Relaxed structures: In2SeS

One point defect at a time was put into strained In2SeS: S vacancy; In-on-S antisite; S-on-Se antisite. The perfect cell has 32 atoms. Its lattice was held, and the atoms relaxed.

In2SeS (P-3m1), under -1.5% of biaxial strain in the (0001) plane, relaxed in PBE+D3(BJ) (VASP):
{"group": "P-3m1", "cell": {"a": 3.897, "c": 16.621}, "sites": [["In", "2d", "1/3", "2/3", 0.6585], ["In", "2d", "1/3", "2/3", 0.8264], ["S", "2d", "1/3", "2/3", 0.4121], ["Se", "2d", "1/3", "2/3", 0.0915]]}

A neutral S vacancy in In2SeS (P-3m1), under -1.5% of biaxial strain in the (0001) plane, 32-atom cell, relaxed in PBE+D3(BJ) (VASP):
{"group": "P3m1", "cell": {"a": 7.794, "c": 16.621}, "sites": [["In", "1a", 0, 0, 0.1732], ["In", "1a", 0, 0, 0.341], ["In", "1c", "2/3", "1/3", 0.6552], ["In", "1c", "2/3", "1/3", 0.8224], ["In", "3d", 0.0002, 0.5001, 0.3449], ["In", "3d", 0.0005, 0.5003, 0.1765], ["In", "3d", 0.1494, 0.2987, 0.6526], ["In", "3d", 0.1623, 0.3246, 0.8239], ["S", "1c", "2/3", "1/3", 0.4149], ["S", "3d", 0.0041, 0.502, 0.5893], ["S", "3d", 0.1649, 0.3298, 0.415], ["Se", "1a", 0, 0, 0.9128], ["Se", "1c", "2/3", "1/3", 0.0944], ["Se", "3d", 0.0009, 0.5005, 0.9041], ["Se", "3d", 0.1678, 0.3357, 0.0932]]}

A neutral In-on-S antisite in In2SeS (P-3m1), under -1.5% of biaxial strain in the (0001) plane, 32-atom cell, spin-polarized, relaxed in PBE+D3(BJ) (VASP):
{"group": "P3m1", "cell": {"a": 7.794, "c": 16.621}, "sites": [["In", "1a", 0, 0, 0.1647], ["In", "1a", 0, 0, 0.331], ["In", "1a", 0, 0, 0.5466], ["In", "1c", "2/3", "1/3", 0.6588], ["In", "1c", "2/3", "1/3", 0.8271], ["In", "3d", 0.1648, 0.3295, 0.6607], ["In", "3d", 0.1704, 0.3408, 0.8298], ["In", "3d", 0.5004, 0.0009, 0.3447], ["In", "3d", 0.5008, 0.0015, 0.1757], ["S", "1c", "2/3", "1/3", 0.4154], ["S", "3d", 0.0012, 0.5006, 0.5899], ["S", "3d", 0.1606, 0.3212, 0.4134], ["Se", "1a", 0, 0, 0.9077], ["Se", "1c", "2/3", "1/3", 0.0926], ["Se", "3d", 0.1704, 0.3408, 0.0911], ["Se", "3d", 0.5026, 0.0053, 0.9134]]}

A neutral S-on-Se antisite in In2SeS (P-3m1), under -1.5% of biaxial strain in the (0001) plane, 32-atom cell, relaxed in PBE+D3(BJ) (VASP):
{"group": "P3m1", "cell": {"a": 7.794, "c": 16.621}, "sites": [["In", "1a", 0, 0, 0.6588], ["In", "1a", 0, 0, 0.8269], ["In", "1b", "1/3", "2/3", 0.1731], ["In", "1b", "1/3", "2/3", 0.3411], ["In", "3d", 0.3306, 0.1653, 0.1721], ["In", "3d", 0.3329, 0.1664, 0.3403], ["In", "3d", 0.5001, 0.0003, 0.6589], ["In", "3d", 0.5003, 0.0006, 0.8269], ["S", "1a", 0, 0, 0.1005], ["S", "1a", 0, 0, 0.4113], ["S", "1b", "1/3", "2/3", 0.5884], ["S", "3d", 0.3333, 0.1667, 0.5882], ["S", "3d", 0.5003, 0.0005, 0.411], ["Se", "1b", "1/3", "2/3", 0.9085], ["Se", "3d", 0.0005, 0.5002, 0.0905], ["Se", "3d", 0.3329, 0.1664, 0.9092]]}
